Monoclinic Ti3Ni2AgAl15 from first principles

Ti3Ni2AgAl15 was modelled from TiNiAl5 (R3m; itself made from Al by substitution) by replacing 33.3% of the Ni by Ag in an ordered pattern.

Structure relaxed by r2SCAN in our DFT code. Relaxed separately: the hybrid HSE06 (our DFT code) and PBEsol (our DFT code).

Computing times, on virtual CPUs of a shared AMD EPYC server
Method | k-points | One run
r2SCAN (our DFT code) | 8×8×2 | 3 min on 1 CPU
r2SCAN (VASP) | 8×8×2 | not given
PBEsol (our DFT code) | 8×8×2 | 2 min on 1 CPU
v2-sregTM (VASP) | 8×8×2 | not given
r2SCAN+rVV10 (our DFT code) | 8×8×2 | 75 s on 2 CPUs
HSE06 (our DFT code) | 8×8×2 | 2 min on 8 CPUs
HSEsol (our DFT code) | 8×8×2 | 2.5 min on 8 CPUs
One run is the wall time to compute the 21-atom cell from scratch, at fixed geometry with those k-points, plus any analysis of its bands, orbitals and charges, which differs between methods.

The properties listed below are for a state with no moment on Ni. HSE06 tends to make a metal's bands too wide and its moments too large, so a GGA is often nearer to measurement. The density of states is a broadened average over interpolated bands, and can be 20% or more from the value at the Fermi level itself.

data_Ti3Ni2AgAl15
_symmetry_space_group_name_H-M 'Cm'
_symmetry_Int_Tables_number 8
_cell_length_a 4.98
_cell_length_b 8.628
_cell_length_c 15.281
_cell_angle_alpha 90
_cell_angle_beta 96.29
_cell_angle_gamma 90
loop_
_atom_site_label
_atom_site_fract_x
_atom_site_fract_y
_atom_site_fract_z
Al1 0.9936 0 0.9917
Al2 0.498 0.1652 0.9918
Al3 0.2586 0 0.8402
Al4 0.2918 0.3223 0.8401
Al5 0.3538 0.1754 0.5861
Al6 0.8798 0 0.5861
Al7 0.1483 0 0.4384
Al8 0.1451 0.3344 0.4383
Al9 0.4298 0.3332 0.2899
Al10 0.4293 0 0.2894
Ti1 0.2132 0.1668 0.1421
Ti2 0.7134 0 0.1418
Ag1 0.5716 0 0.7131
Ni1 0.0711 0.1667 0.7113

Method | Formation energy (eV/atom) | Volume per atom (Å³) | Density of states within 0.4 eV of E_F (states/eV per atom)
r2SCAN | −0.155 | 15.54 | 0.47
HSE06 | −0.174 | 15.72 | 0.36
PBEsol | −0.162 | 15.52 | 0.51

It has no band gap in r2SCAN. It has none in HSE06 or HSEsol either.

At 0 K, the machine-learned potential MACE-MPA-0 finds no imaginary vibration at the zone centre. Its r2SCAN energy of mixing from TiNiAl5 and TiAgAl5 in the R3m structure is +11 meV/atom.